Relaxed structures: V2Se5

In V2Se5, a fraction x of the V atoms was replaced by Ta. Every composition used one cell of 14 atoms with 4 of these sites, and the atoms and the lattice relaxed.

V2Se5 (Pmmn), relaxed in rev-vdW-DF2 (Quantum ESPRESSO) (doubtful: two programs disagree under rev-vdW-DF2):
{"group": "Pmmn", "origin": 2, "cell": {"a": 4.452, "b": 14.699, "c": 6.105}, "sites": [["Se", "2a", 0.25, 0.25, 0.9635], ["Se", "4e", 0.25, 0.1062, 0.4638], ["Se", "4e", 0.25, 0.5709, 0.0456], ["V", "4e", 0.25, 0.1015, 0.1122]]}

TaV3Se10 (Pm), relaxed in rev-vdW-DF2 (Quantum ESPRESSO) (doubtful: two programs disagree under rev-vdW-DF2):
{"group": "Pm", "cell": {"a": 6.164, "b": 4.516, "c": 14.847, "beta": 90.17}, "sites": [["Se", "1a", 0.0369, 0, 0.4985], ["Se", "1a", 0.5411, 0, 0.3571], ["Se", "1a", 0.5445, 0, 0.6357], ["Se", "1a", 0.929, 0, 0.82], ["Se", "1a", 0.9659, 0, 0.1832], ["Se", "1b", 0.0388, 0.5, 0.3219], ["Se", "1b", 0.0432, 0.5, 0.6732], ["Se", "1b", 0.4614, 0.5, 0.148], ["Se", "1b", 0.4786, 0.5, 0.8558], ["Se", "1b", 0.9589, 0.5, 0.0062], ["Ta", "1b", 0.108, 0.5, 0.8506], ["V", "1a", 0.8893, 0, 0.3516], ["V", "1a", 0.8912, 0, 0.6457], ["V", "1b", 0.1134, 0.5, 0.1524]]}

TaV3Se10 (Pm), relaxed in r2SCAN+D3(BJ) (VASP) (doubtful: two programs disagree under rev-vdW-DF2):
{"group": "Pm", "cell": {"a": 6.159, "b": 4.515, "c": 14.743, "beta": 90.1}, "sites": [["Se", "1a", 0.0385, 0, 0.4984], ["Se", "1a", 0.5444, 0, 0.359], ["Se", "1a", 0.5472, 0, 0.6341], ["Se", "1a", 0.9317, 0, 0.8199], ["Se", "1a", 0.9659, 0, 0.1829], ["Se", "1b", 0.0383, 0.5, 0.3222], ["Se", "1b", 0.0414, 0.5, 0.6731], ["Se", "1b", 0.4581, 0.5, 0.1465], ["Se", "1b", 0.4752, 0.5, 0.857], ["Se", "1b", 0.9579, 0.5, 0.0065], ["Ta", "1b", 0.1073, 0.5, 0.8507], ["V", "1a", 0.8901, 0, 0.3513], ["V", "1a", 0.8914, 0, 0.6457], ["V", "1b", 0.1126, 0.5, 0.1529]]}

TaVSe5 (Pmn21), relaxed in HSE06+D3 (VASP) (doubtful: two programs disagree under rev-vdW-DF2):
{"group": "Pmn2_1", "cell": {"a": 4.597, "b": 6.447, "c": 14.815}, "sites": [["Se", "2a", 0, 0.0181, 0.6786], ["Se", "2a", 0, 0.0639, 0.3203], ["Se", "2a", 0, 0.4309, 0.1327], ["Se", "2a", 0, 0.4443, 0.8593], ["Se", "2a", 0, 0.948, 0.0066], ["Ta", "2a", 0, 0.0947, 0.8527], ["V", "2a", 0, 0.1081, 0.1498]]}

TaVSe5 (Pmn21), relaxed in rev-vdW-DF2 (Quantum ESPRESSO) (doubtful: two programs disagree under rev-vdW-DF2):
{"group": "Pmn2_1", "cell": {"a": 4.589, "b": 6.191, "c": 14.998}, "sites": [["Se", "2a", 0, 0.0286, 0.6775], ["Se", "2a", 0, 0.0626, 0.3211], ["Se", "2a", 0, 0.4568, 0.1405], ["Se", "2a", 0, 0.4765, 0.8554], ["Se", "2a", 0, 0.9581, 0.005], ["Ta", "2a", 0, 0.1075, 0.851], ["V", "2a", 0, 0.1119, 0.1495]]}

TaVSe5 (Pmn21), relaxed in r2SCAN+D3(BJ) (VASP) (doubtful: two programs disagree under rev-vdW-DF2):
{"group": "Pmn2_1", "cell": {"a": 4.591, "b": 6.189, "c": 14.892}, "sites": [["Se", "2a", 0, 0.0274, 0.6773], ["Se", "2a", 0, 0.0596, 0.3211], ["Se", "2a", 0, 0.4538, 0.1392], ["Se", "2a", 0, 0.4729, 0.8568], ["Se", "2a", 0, 0.957, 0.0051], ["Ta", "2a", 0, 0.1067, 0.8509], ["V", "2a", 0, 0.1115, 0.1498]]}

Ta3VSe10 (Pm), relaxed in HSE06+D3 (VASP):
{"group": "Pm", "cell": {"a": 6.476, "b": 4.658, "c": 14.991, "beta": 90.01}, "sites": [["Se", "1a", 0.0512, 0, 0.9924], ["Se", "1a", 0.5573, 0, 0.1319], ["Se", "1a", 0.5739, 0, 0.8669], ["Se", "1a", 0.9492, 0, 0.6831], ["Se", "1a", 0.9544, 0, 0.3199], ["Se", "1b", 0.0161, 0.5, 0.8229], ["Se", "1b", 0.0541, 0.5, 0.175], ["Se", "1b", 0.4474, 0.5, 0.6457], ["Se", "1b", 0.4493, 0.5, 0.3634], ["Se", "1b", 0.945, 0.5, 0.5012], ["Ta", "1a", 0.9034, 0, 0.144], ["Ta", "1b", 0.0998, 0.5, 0.6522], ["Ta", "1b", 0.1038, 0.5, 0.3511], ["V", "1a", 0.8952, 0, 0.8504]]}

Ta3VSe10 (Pm), relaxed in rev-vdW-DF2 (Quantum ESPRESSO):
{"group": "Pm", "cell": {"a": 6.213, "b": 4.646, "c": 15.159, "beta": 90.06}, "sites": [["Se", "1a", 0.0415, 0, 0.9937], ["Se", "1a", 0.5293, 0, 0.1363], ["Se", "1a", 0.5455, 0, 0.8601], ["Se", "1a", 0.9437, 0, 0.3217], ["Se", "1a", 0.9473, 0, 0.6824], ["Se", "1b", 0.0225, 0.5, 0.8235], ["Se", "1b", 0.0606, 0.5, 0.1736], ["Se", "1b", 0.4743, 0.5, 0.3583], ["Se", "1b", 0.4773, 0.5, 0.6498], ["Se", "1b", 0.9558, 0.5, 0.5013], ["Ta", "1a", 0.8951, 0, 0.146], ["Ta", "1b", 0.1085, 0.5, 0.3498], ["Ta", "1b", 0.1099, 0.5, 0.6531], ["V", "1a", 0.8888, 0, 0.8505]]}

Ta3VSe10 (Pm), relaxed in r2SCAN+D3(BJ) (VASP):
{"group": "Pm", "cell": {"a": 6.212, "b": 4.653, "c": 15.061, "beta": 90.0}, "sites": [["Se", "1a", 0.0444, 0, 0.5015], ["Se", "1a", 0.5263, 0, 0.6489], ["Se", "1a", 0.5283, 0, 0.359], ["Se", "1a", 0.9451, 0, 0.1739], ["Se", "1a", 0.9791, 0, 0.8238], ["Se", "1b", 0.0496, 0.5, 0.6824], ["Se", "1b", 0.0511, 0.5, 0.3214], ["Se", "1b", 0.4518, 0.5, 0.8611], ["Se", "1b", 0.4683, 0.5, 0.1353], ["Se", "1b", 0.9576, 0.5, 0.9934], ["Ta", "1a", 0.8908, 0, 0.6535], ["Ta", "1a", 0.8912, 0, 0.35], ["Ta", "1b", 0.1053, 0.5, 0.1457], ["V", "1b", 0.1111, 0.5, 0.8501]]}

Ta2Se5 (Pmmn), relaxed in rev-vdW-DF2 (Quantum ESPRESSO):
{"group": "Pmmn", "origin": 2, "cell": {"a": 4.717, "b": 15.315, "c": 6.21}, "sites": [["Se", "2a", 0.25, 0.25, 0.9561], ["Se", "4e", 0.25, 0.108, 0.4746], ["Se", "4e", 0.25, 0.5727, 0.0468], ["Ta", "4e", 0.25, 0.0999, 0.1089]]}
